Relaxed structures: ScAlO3

The amount of Ti in ScAlO3 was varied, by putting it in place of one Sc atom (4-fold site) in cells of 30 and 20 atoms. In each cell the atoms and the lattice relaxed.

Ti substituting for Sc (4-fold site) in ScAlO3 (Cm), 16.7% Ti, spin-polarized, relaxed in PBE (VASP):
30
Lattice="-5.9347 -3.0992 -0.0311 4.4047 -1.5622 6.1637 -1.5466 4.6677 6.1333" pbc="T T T"
Sc -4.498 -1.561 1.924
O 0.133 0.003 1.987
O -3.074 0.018 2.279
O -4.379 -1.555 4.041
O -1.651 -1.554 4.134
O 1.574 -1.561 4.121
Al -2.881 -3.065 4.171
Al -2.854 -0.056 4.177
O -1.717 1.545 4.284
Al -0.051 -1.552 4.976
Al -0.031 1.554 5
O -0.032 -3.094 5.938
O -5.936 0.02 5.907
O -0.003 -0.011 5.95
O -3.072 -2.936 6.004
O -3.078 -0.172 6.004
O -3.136 3.118 6.061
Sc 2.876 -1.467 7.14
Sc -3.057 1.466 7.099
Ti -3.045 -1.555 7.34
Sc -0.119 0.002 8.118
O -1.4 1.548 8.119
Sc -0.153 3.123 8.104
O -1.435 -1.556 8.195
O -4.61 1.559 8.395
O 1.347 1.554 8.462
O 0.016 0.043 10.259
O -3.266 0.012 10.398
Al 1.454 1.55 10.405
Al -1.602 0.015 11.128

Ti substituting for Sc (4-fold site) in ScAlO3 (Cm), 25% Ti, spin-polarized, relaxed in PBE (VASP):
20
Lattice="0.0095 6.1983 -0.0026 1.5552 -1.5447 -6.1143 -5.9402 3.0902 -0.0147" pbc="T T T"
Sc 0.013 1.533 -5.193
Ti 0.044 4.68 -4.892
Sc -2.977 3.102 -4.172
O -4.268 4.651 -4.18
Sc -2.971 6.191 -4.2
O -4.275 7.746 -4.062
O -1.523 1.557 -3.851
O -1.524 4.634 -3.834
O -2.833 6.161 -2.071
O -0.128 -0.014 -1.989
Al -1.317 1.519 -1.95
O -2.811 3.119 -2.006
Al -1.384 4.69 -1.892
O -0.177 3.108 -1.83
Al -4.453 3.09 -1.185
Al -4.427 6.184 -1.156
O -4.41 4.624 -0.21
O -4.384 7.75 -0.226
O -1.525 1.399 -0.121
O -1.538 4.801 -0.064
